Crystal record: Cu2PdZn4 (I4/mmm)

This crystal was built from Ir2PdZn4 (I4/mmm) by replacing Ir by Cu.

The geometry is from r2SCAN (500 eV cutoff) under symmetry constraints. Values from the hybrid HSE06, PBEsol and the machine-learned potential PET-OMAD-S follow a separate relaxation.

Computing times, on virtual CPUs of a shared AMD EPYC server
Method | k-points | One run
r2SCAN | 8×8×8 | 46 s on 1 CPU
PBEsol | 8×8×8 | 32 s on 1 CPU
r2SCAN+SOC | 8×8×8 | 84 s on 1 CPU
HSE06 | 7×7×7 | 38 s on 6 CPUs
PET-OMAD-S | n/a | under 1 s on 1 CPU
One run is the wall time to compute the 7-atom cell from scratch, at fixed geometry with those k-points, plus any analysis of its bands, orbitals and charges, which differs between methods.

The cell's proportions changed by 30% as it relaxed. The resistivity is only the part that phonons cause in a perfect, ordered crystal, by the Boltzmann equation with harmonic phonons and no thermal expansion. In tests, half of 74 compounds measured 1.1 to 2 times r2SCAN's value, or 1.2 to 2.1 times PBEsol's, in part from their defects. A quarter measured more, carbides often several times as much, and a few about a third less than was computed. The mean over directions is the inverse of the mean conductivity, and is near a polycrystal's value. HSE06 tends to make a metal's bands too wide and its moments too large, so a GGA is often nearer to measurement. The density of states is a broadened average over interpolated bands, and can be 20% or more from the value at the Fermi level itself.

The crystal is tetragonal, I4/mmm (No. 139), with a = 5.401 Å, c = 6.927 Å. Its sites are Zn 8f (1/4, 1/4, 1/4); Pd 2a (0, 0, 0); Cu 4c (0, 1/2, 0).

Property | r2SCAN | HSE06 | PBEsol | PET-OMAD-S
Formation energy (eV/atom) | −0.168 | −0.224 | −0.154 | −0.170
Volume per atom (Å³) | 14.43 | 14.98 | 14.23 | 14.21
Resistivity from phonons at 300 K (mean over directions), in μΩ cm | 12.04 | n/a | 10.77 | n/a
Bulk modulus (GPa) | n/a | 101 | 123 | 116
Density of states at E_F (states/eV per atom) | 0.24 | 0.20 | 0.25 | n/a
Shear modulus (GPa) | n/a | 41 | n/a | 40

It has no band gap in r2SCAN. It has none in HSE06 either.

At 0 K, r2SCAN finds no imaginary vibration in a supercell of 56 atoms.